Computed properties of Ca2Cu3AlPb4 (P-4m2)

This crystal was derived from Ca2Cu3AlGe4 (P-4m2) by replacing Ge by Pb.

r2SCAN: meta-GGA DFT (VASP), gave the structure
PBEsol: plane-wave DFT (GPAW), relaxed for itself
PET-OMat-S: machine-learned potential, relaxed for itself

Computing times, on virtual CPUs of a shared Intel Xeon server
Method | k-points | One run
r2SCAN (VASP) | 7×7×3 | not given
r2SCAN (GPAW) | 7×7×3 | 9.8 min on 8 CPUs
PBEsol (GPAW) | 7×7×3 | 3.1 min on 2 CPUs
LAK (VASP) | 7×7×3 | not given
TM (VASP) | 7×7×3 | not given
PET-OMat-S | n/a | under 1 s on 1 CPU
One run is the wall time to compute the 10-atom cell from scratch, at fixed geometry with those k-points, plus any analysis of its bands, orbitals and charges, which differs between methods.

A machine-learned potential finds that this structure, once disturbed, distorts and gains at least 22 meV per atom. The density of states is a broadened average over interpolated bands, and can be 20% or more from the value at the Fermi level itself.

The crystal is tetragonal (P-4m2). Its primitive cell in extended XYZ format, in Å:
10
Lattice="4.4561 0 0 0 4.4561 0 0 0 11.7652" pbc="T T T"
Al 2.228 2.228 0
Ca 0 2.228 2.948
Ca 2.228 0 8.817
Cu 0 0 0
Cu 0 2.228 7.523
Cu 2.228 0 4.242
Pb 2.228 2.228 5.883
Pb 0 0 5.883
Pb 0 2.228 10.099
Pb 2.228 0 1.666

Method | Formation energy (eV/atom) | Volume per atom (Å³) | Density of states at E_F (states/eV per atom)
r2SCAN | −0.157 | 23.36 | 0.32
PBEsol | −0.126 | 22.85 | 0.34
PET-OMat-S | −0.086 | 24.15 | n/a

It has no band gap in r2SCAN, and the states at the Fermi level are mainly Pb p and Cu d.

At 0 K, PET-OMat-S finds it unstable, with imaginary vibration at the zone centre (down to 47i cm⁻¹).